V6PtNi (Pm-3)

The starting structure is a calculated one from the Open Quantum Materials Database.

How was it computed?
We optimised the atoms and lattice with plane-wave r2SCAN in our DFT code, keeping the symmetry. For comparison we relaxed it with the hybrid HSE06 (our DFT code), PBEsol (our DFT code) and the machine-learned potential PET-OMat-S.

Computing times, on virtual CPUs of a shared AMD EPYC server
Method | k-points | One run
r2SCAN (our DFT code) | 8×8×8 | 40 s on 1 CPU
PBEsol (our DFT code) | 8×8×8 | 34 s on 1 CPU
SCAN+rVV10 (VASP) | 8×8×8 | not given
r2SCAN+SOC (our DFT code) | 8×8×8 | 77 s on 1 CPU
HSE12 (our DFT code) | 7×7×7 | 47 s on 6 CPUs
HSE06 (our DFT code) | 7×7×7 | 40 s on 6 CPUs
PET-OMat-S | n/a | under 1 s on 1 CPU
One run is the wall time to compute the 8-atom cell from scratch, at fixed geometry with those k-points, plus any analysis of its bands, orbitals and charges, which differs between methods.

The properties listed below are for a state with no moment on Ni. HSE06 tends to make a metal's bands too wide and its moments too large, so a GGA is often nearer to measurement. The density of states is a broadened average over interpolated bands, and can be 20% or more from the value at the Fermi level itself.

Where are the atoms?
The crystal is cubic (Pm-3). Its primitive cell in fractional coordinates:
a, b, c = 4.715, 4.715, 4.715 Å; α, β, γ = 90°, 90°, 90°
V 0.2447 0 0.5
V 0.7553 0 0.5
V 0.5 0.2447 0
V 0.5 0.7553 0
V 0 0.5 0.2447
V 0 0.5 0.7553
Ni 0 0 0
Pt 0.5 0.5 0.5

What is known of its stability?
At 0 K, r2SCAN finds no imaginary vibration in a supercell of 216 atoms.

What does the calculation predict?
Property | r2SCAN | HSE06 | PBEsol | PET-OMat-S
Formation energy (eV/atom) | −0.319 | −0.319 | −0.308 | −0.290
Volume per atom (Å³) | 13.10 | 12.92 | 12.87 | 13.36
Bulk modulus (GPa) | n/a | n/a | 228 | 199
Density of states at E_F (states/eV per atom) | 1.30 | 0.90 | 1.38 | n/a
Shear modulus (GPa) | n/a | n/a | 107 | 89
Debye temperature from elasticity (K) | n/a | n/a | 488 | 449
Highest phonon at Γ (cm⁻¹) | n/a | 295 | 313 | 334

It has no band gap in r2SCAN, and the states at the Fermi level are mainly V d. It has none in HSE12 or HSE06 either.